Crystal record: PbMgSSe (Pm)

PbMgSSe was derived from PbSnSSe (Pm; itself made from PbSe by substitution) by replacing Sn by Mg.

The geometry is from rev-vdW-DF2 (VASP, 500 eV cutoff) under symmetry constraints.

Computing times, on virtual CPUs of a shared server
Method | k-points | One run
rev-vdW-DF2 (VASP) | 5×6×2 | 2.5 min on 2 CPUs
One run is the wall time to compute the 8-atom cell from scratch, at fixed geometry with those k-points, plus any analysis of its bands, orbitals and charges, which differs between methods.

An atom moved by 0.9 Å as the cell relaxed, so its bonds may not be those that it was built with. A machine-learned potential finds that this structure, once disturbed, distorts and gains at least 44 meV per atom. The formation energy's elemental references include the S8 molecule.

The crystal is monoclinic (Pm). Its primitive cell in fractional coordinates:
a, b, c = 4.141, 4.12, 11.6 Å; α, β, γ = 90°, 90.17°, 90°
S 0.2496 0 0.8639
S 0.8195 0.5 0.6244
Se 0.2543 0 0.3739
Se 0.7601 0.5 0.1227
Mg 0.2466 0 0.1271
Mg 0.1758 0 0.6387
Pb 0.7418 0.5 0.8685
Pb 0.7523 0.5 0.3807

Method | Formation energy (eV/atom) | Volume per atom (Å³)
rev-vdW-DF2 | −0.879 | 24.73

It has no band gap in rev-vdW-DF2.